Relaxed structures: Rh2PtNi

In Rh2PtNi, one Ni atom in 8 was replaced by Al, Fe or Pd. All runs used one cell of 32 atoms, in which the atoms and the lattice relaxed.

Al substituting for Ni in Rh2PtNi (P4/mmm), 1 in 8, spin-polarized, relaxed in r2SCAN:
{"group": "I4/mmm", "cell": {"a": 10.68, "c": 7.608}, "sites": [["Al", "2a", 0, 0, 0], ["Ni", "2b", 0, 0, 0.5], ["Ni", "4c", 0, 0.5, 0], ["Ni", "8h", 0.2487, 0.2487, 0], ["Pt", "8i", 0, 0.2498, 0], ["Pt", "8j", 0, 0.2507, 0.5], ["Rh", "16k", 0.1246, 0.3754, 0.25], ["Rh", "16m", 0.1258, 0.1258, 0.252]]}

Al substituting for Ni in Rh2PtNi (P4/mmm), 1 in 8, spin-polarized, relaxed in PBEsol:
{"group": "I4/mmm", "cell": {"a": 10.615, "c": 7.562}, "sites": [["Al", "2a", 0, 0, 0], ["Ni", "2b", 0, 0, 0.5], ["Ni", "4c", 0, 0.5, 0], ["Ni", "8h", 0.2485, 0.2485, 0], ["Pt", "8i", 0, 0.2501, 0], ["Pt", "8j", 0, 0.2504, 0.5], ["Rh", "16k", 0.1247, 0.3753, 0.25], ["Rh", "16m", 0.1258, 0.1258, 0.2521]]}

Fe substituting for Ni in Rh2PtNi (P4/mmm), 1 in 8, spin-polarized, relaxed in r2SCAN:
{"group": "I4/mmm", "cell": {"a": 10.676, "c": 7.606}, "sites": [["Fe", "2a", 0, 0, 0], ["Ni", "2b", 0, 0, 0.5], ["Ni", "4c", 0, 0.5, 0], ["Ni", "8h", 0.2486, 0.2486, 0], ["Pt", "8i", 0, 0.2504, 0], ["Pt", "8j", 0, 0.25, 0.5], ["Rh", "16k", 0.1248, 0.3752, 0.25], ["Rh", "16m", 0.1253, 0.1253, 0.2505]]}

Fe substituting for Ni in Rh2PtNi (P4/mmm), 1 in 8, spin-polarized, relaxed in PBEsol:
{"group": "I4/mmm", "cell": {"a": 10.602, "c": 7.558}, "sites": [["Fe", "2a", 0, 0, 0], ["Ni", "2b", 0, 0, 0.5], ["Ni", "4c", 0, 0.5, 0], ["Ni", "8h", 0.2489, 0.2489, 0], ["Pt", "8i", 0, 0.2499, 0], ["Pt", "8j", 0, 0.2498, 0.5], ["Rh", "16k", 0.1249, 0.3751, 0.25], ["Rh", "16m", 0.125, 0.125, 0.2501]]}

Pd substituting for Ni in Rh2PtNi (P4/mmm), 1 in 8, spin-polarized, relaxed in r2SCAN:
{"group": "I4/mmm", "cell": {"a": 10.684, "c": 7.641}, "sites": [["Ni", "2b", 0, 0, 0.5], ["Ni", "4c", 0, 0.5, 0], ["Ni", "8h", 0.2496, 0.2496, 0], ["Pd", "2a", 0, 0, 0], ["Pt", "8i", 0, 0.2538, 0], ["Pt", "8j", 0, 0.2504, 0.5], ["Rh", "16k", 0.1248, 0.3752, 0.25], ["Rh", "16m", 0.1266, 0.1266, 0.2529]]}

Pd substituting for Ni in Rh2PtNi (P4/mmm), 1 in 8, spin-polarized, relaxed in PBEsol:
{"group": "I4/mmm", "cell": {"a": 10.626, "c": 7.578}, "sites": [["Ni", "2b", 0, 0, 0.5], ["Ni", "4c", 0, 0.5, 0], ["Ni", "8h", 0.2495, 0.2495, 0], ["Pd", "2a", 0, 0, 0], ["Pt", "8i", 0, 0.2533, 0], ["Pt", "8j", 0, 0.2506, 0.5], ["Rh", "16k", 0.1248, 0.3752, 0.25], ["Rh", "16m", 0.1265, 0.1265, 0.253]]}
